Relaxed structures: H4CoO2Br2

In H4CoO2Br2, one Br atom in 6 was replaced by S, Se or I. All runs used one cell of 27 atoms, in which the atoms and the lattice relaxed.

H4CoO2Br2 (C2/m), spin-polarized, relaxed in r2SCAN:
{"group": "C2/m", "cell": {"a": 9.161, "b": 8.574, "c": 3.734, "beta": 112.05}, "sites": [["Br", "4i", 0.2179, 0, 0.7], ["Co", "2a", 0, 0, 0], ["H", "8j", 0.0928, 0.2994, 0.0992], ["O", "4g", 0, 0.2328, 0]]}

S substituting for Br in H4CoO2Br2 (C2/m), 1 in 6, spin-polarized, relaxed in PBEsol:
27
Lattice="-5.453 4.1244 3.7108 -5.453 -4.1244 3.7108 2.2249 4.1244 6.6224" pbc="T T T"
H -1.691 2.463 2.988
O -1.069 1.911 3.532
O -5.369 -2.216 3.665
O -5.369 2.216 3.665
H -0.283 2.468 3.77
Co -5.409 4.124 3.885
H -4.668 -1.647 4.079
H -4.668 1.647 4.079
Br -3.254 0 4.607
S -4.665 4.124 5.854
Br -8.575 0 6.218
H -2.996 2.498 6.514
H -7.144 1.661 6.699
O -2.227 1.97 6.84
Co -6.392 4.124 7.05
O -6.522 2.214 7.243
H -1.527 2.594 7.177
H -5.736 1.657 7.48
Br -0.136 4.124 7.793
Br -4.348 0 8.174
Br -5.299 4.124 9.442
H -8.449 1.626 10.225
H -3.966 2.456 10.178
H -3.966 5.793 10.178
O -7.68 2.154 10.551
Co -7.601 4.124 10.599
H -6.98 1.531 10.888

Se substituting for Br in H4CoO2Br2 (C2/m), 1 in 6, spin-polarized, relaxed in PBEsol:
27
Lattice="-5.4373 4.1208 3.7253 -5.4373 -4.1208 3.7253 2.3226 4.1208 6.7997" pbc="T T T"
H -1.728 2.444 3.111
O -1.065 1.911 3.627
H -0.272 2.486 3.808
Co -5.369 4.121 3.919
H -4.683 -1.569 3.991
H -4.683 1.569 3.991
Br -3.208 0 4.693
Se -4.419 4.121 6.084
Br -8.587 0 6.245
H -7.165 1.677 6.837
H -2.883 2.522 6.759
Co -2.088 0 7.045
O -2.1 1.956 7.006
Co -6.404 4.121 7.209
H -1.376 2.546 7.344
O -6.502 2.21 7.352
H -5.709 1.635 7.533
Br 0.039 4.121 8.011
Br -4.35 0 8.19
Br -5.249 4.121 9.557
H -3.84 2.505 10.148
H -3.84 5.736 10.148
O -3.069 1.951 10.444
O -3.069 6.29 10.444
H -8.32 1.599 10.484
O -7.537 2.165 10.731
H -6.814 1.575 11.07

I substituting for Br in H4CoO2Br2 (C2/m), 1 in 6, spin-polarized, relaxed in PBEsol:
27
Lattice="-5.7256 4.2116 3.9154 -5.7256 -4.2116 3.9154 2.2055 4.2116 6.7954" pbc="T T T"
H -1.97 2.558 3.311
Co -1.238 0 3.616
O -1.231 1.973 3.62
H -0.463 2.546 3.872
H -5.01 -1.665 4.178
H -5.01 1.665 4.178
Br -3.516 0 4.82
I -4.542 4.212 6.276
Br -9.138 0 6.62
H -3.013 2.52 6.864
H -7.696 1.653 7.226
O -2.267 1.94 7.169
O -6.957 2.239 7.535
H -1.521 2.523 7.468
H -6.188 1.666 7.787
Br -0.114 4.212 8.015
Br -4.665 0 8.321
Br -5.759 4.212 9.835
H -4.288 2.559 10.351
H -4.288 5.864 10.351
Co -3.549 0 10.641
O -3.539 1.973 10.634
O -3.539 6.45 10.634
H -8.739 1.692 10.78
O -7.993 2.272 11.084
Co -8.031 4.212 11.08
H -7.246 1.689 11.383

I substituting for Br in H4CoO2Br2 (C2/m), 1 in 6, spin-polarized, relaxed in r2SCAN:
27
Lattice="-5.7576 4.3288 3.9176 -5.7576 -4.3288 3.9176 2.2886 4.3288 6.9027" pbc="T T T"
H -1.937 2.584 3.342
Co -1.226 0 3.66
O -1.224 2.009 3.675
H -0.471 2.573 3.923
H -5.056 -1.757 4.17
H -5.056 1.757 4.17
Br -3.531 0 4.876
I -4.503 4.329 6.298
Br -9.158 0 6.588
H -2.96 2.554 6.933
O -2.24 1.977 7.248
H -7.695 1.745 7.26
O -6.982 2.32 7.592
H -1.506 2.542 7.551
H -6.229 1.756 7.841
Br -0.054 4.329 8.142
Br -4.664 0 8.413
Br -5.727 4.329 9.903
H -4.217 2.584 10.451
H -4.217 6.074 10.451
Co -3.492 0 10.736
O -3.482 2.008 10.728
O -3.482 6.649 10.728
H -8.717 1.774 10.851
Co -8.036 4.329 11.149
O -7.997 2.352 11.165
H -7.264 1.787 11.469
